Relaxed structures: Sb2STe2

One point defect at a time was put into Sb2STe2: S vacancy (6-fold site); Sb vacancy (site 4 of 4); S interstitial. The perfect cell has 30 atoms. Its lattice was held, and the atoms relaxed.

A neutral S vacancy (6-fold site) in Sb2STe2 (Cm), 30-atom cell, relaxed in rev-vdW-DF2 (VASP):
29
Lattice="-0.0038 7.2445 -0.0003 6.272 -3.6256 -0.0003 -2.0881 -1.2056 -19.5107" pbc="T T T"
S 2.083 -1.205 -19.238
S -0.002 2.407 -19.238
Sb 4.22 -0.129 -17.72
Sb 0.162 0.094 -17.715
Sb 1.998 3.72 -17.72
S 4.166 -2.217 -16.36
S 1.962 1.133 -16.351
S 0.163 4.717 -16.36
Te 2.076 -1.21 -13.688
Te -0.01 2.403 -13.688
Te 4.174 2.41 -13.713
Sb 0.001 0 -11.918
Sb 4.175 -0.013 -11.935
Sb 2.076 3.622 -11.935
Te 4.164 -2.415 -9.848
Te 2.089 1.206 -9.846
Te -0.01 4.814 -9.848
Sb 2.071 -1.201 -7.825
Sb -0.005 2.394 -7.825
Sb 4.192 2.42 -7.815
Te -0.002 -0.001 -6.003
Te 4.173 -0.007 -6.038
Te 2.081 3.617 -6.038
Te 4.132 -2.402 -3.196
Te 2.106 1.216 -3.241
Te -0.014 4.78 -3.196
Sb 1.825 -1.054 -1.47
Sb 0 2.108 -1.47
Sb 4.478 2.585 -1.432

A neutral S vacancy (6-fold site) in Sb2STe2 (Cm), 30-atom cell, relaxed in r2SCAN+D3(BJ) (VASP):
29
Lattice="0.0017 7.1857 -0.0019 6.2239 -3.5914 -0.0019 -2.0664 -1.1931 -19.7922" pbc="T T T"
S 2.043 -1.167 -19.51
S 0.011 2.353 -19.51
Sb 2.187 -3.308 -17.989
Sb 0.342 0.197 -18.016
Sb -1.771 3.548 -17.989
S 4.057 -2.052 -16.62
S 2.019 1.166 -16.626
S 0.251 4.539 -16.62
Te 1.966 -1.241 -13.768
Te -0.092 2.324 -13.768
Te 4.058 2.343 -13.802
Sb -0.092 -0.053 -12.024
Sb 4.058 -0.057 -12.049
Sb 1.979 3.542 -12.049
Te 4.045 -2.447 -9.981
Te 1.976 1.141 -9.992
Te -0.097 4.727 -9.981
Sb 1.974 -1.245 -7.986
Sb -0.091 2.333 -7.986
Sb 4.07 2.35 -7.973
Te -0.098 -0.056 -6.223
Te 4.055 -0.064 -6.215
Te 1.972 3.543 -6.215
Te 2.112 1.22 -3.307
Te 4.149 -2.415 -3.2
Te -0.017 4.8 -3.2
Sb 1.954 -1.018 -1.595
Sb 0.095 2.202 -1.595
Sb 4.901 2.83 -1.286

A neutral Sb vacancy (site 4 of 4) in Sb2STe2 (Cm), 30-atom cell, relaxed in rev-vdW-DF2 (VASP):
29
Lattice="-0.0038 7.2445 -0.0003 6.272 -3.6256 -0.0003 -2.0881 -1.2056 -19.5107" pbc="T T T"
S 2.343 -1.489 -19.33
S 3.926 2.267 -19.286
S -0.118 2.773 -19.33
Sb 4.314 0.169 -17.75
Sb 2.303 3.652 -17.75
Sb 0.06 0.035 -17.588
S 4.343 -2.552 -16.319
S -0.038 5.037 -16.319
S 1.859 1.073 -16.169
Te 2.094 -1.236 -13.755
Te -0.024 2.432 -13.755
Te 4.155 2.399 -13.731
Sb -0.021 -0.012 -11.998
Sb 4.184 -0.012 -11.953
Sb 2.081 3.629 -11.953
Te 4.174 -2.438 -9.827
Te 2.084 1.203 -9.781
Te -0.025 4.834 -9.827
Sb 2.105 -1.199 -7.772
Sb 0.014 2.422 -7.772
Sb 4.167 2.406 -7.711
Te 0.037 0.021 -5.921
Te 4.172 -0.026 -5.935
Te 2.064 3.626 -5.935
Te 2.075 1.198 -3.479
Te 4.182 -2.539 -3.156
Te -0.108 4.891 -3.156
Sb 2.128 -1.222 -1.615
Sb 0.006 2.453 -1.615

A neutral S interstitial in Sb2STe2 (Cm), 30-atom cell, relaxed in rev-vdW-DF2 (VASP):
31
Lattice="-0.0038 7.2445 -0.0003 6.272 -3.6256 -0.0003 -2.0881 -1.2056 -19.5107" pbc="T T T"
S -1.929 -1.238 -19.086
S 2.143 -1.053 -19.086
S -0.058 2.382 -19.022
Sb 4.26 0.015 -17.483
Sb 0.055 0.06 -17.483
Sb 2.123 3.641 -17.495
S 2.099 1.339 -16.174
S 0.117 4.771 -16.174
S 4.131 -2.446 -16.149
Te 1.983 -1.241 -13.835
Te -0.132 2.339 -13.815
Te 4.096 2.336 -13.835
Sb 1.966 3.551 -12.157
Sb -0.121 -0.09 -12.053
Sb 4.042 -0.062 -12.053
Te 4.088 -2.471 -10.002
Te 1.9 1.161 -10.031
Te -0.136 4.688 -10.031
Sb 1.923 -1.248 -8.128
Sb 4.06 2.287 -8.128
Sb -0.262 2.265 -7.807
Te -0.16 -0.292 -6.265
Te 3.847 0.005 -6.265
Te 2.687 3.967 -5.973
S 0.669 2.802 -5.428
Te 4.287 -2.356 -3.015
Te 2.179 1.214 -2.956
Te 0.049 4.903 -2.956
Sb 2.187 -1.149 -1.22
Sb 0.059 2.45 -1.248
Sb 4.278 2.466 -1.22

A neutral S interstitial in Sb2STe2 (Cm), 30-atom cell, relaxed in r2SCAN+D3(BJ) (VASP):
31
Lattice="0.0017 7.1857 -0.0019 6.2239 -3.5914 -0.0019 -2.0664 -1.1931 -19.7922" pbc="T T T"
S 2.123 -0.938 -19.4
S -1.825 5.9 -19.4
S -0.103 2.336 -19.276
Sb 4.338 0.027 -17.772
Sb 0.117 0.15 -17.77
Sb 2.155 3.639 -17.753
S 2.072 1.419 -16.477
S 0.191 4.678 -16.477
S 4.077 -2.436 -16.442
Te 1.939 -1.238 -13.937
Te -0.156 2.305 -13.919
Te 4.047 2.299 -13.939
Sb 1.926 3.507 -12.296
Sb -0.141 -0.103 -12.161
Sb 3.99 -0.069 -12.163
Te 1.873 1.135 -10.177
Te -0.155 4.647 -10.177
Te 4.061 -2.445 -10.123
Sb 1.898 -1.254 -8.286
Sb 4.013 2.272 -8.288
Sb -0.27 2.239 -7.865
Te -0.174 -0.319 -6.438
Te 3.787 0.01 -6.44
Te 2.648 3.924 -6.118
S 0.669 2.781 -5.535
Te 4.273 -2.323 -3.087
Te 2.177 1.22 -2.932
Te 0.071 4.868 -2.932
Sb 0.033 2.414 -1.308
Sb 2.216 -1.103 -1.223
Sb 4.303 2.471 -1.225
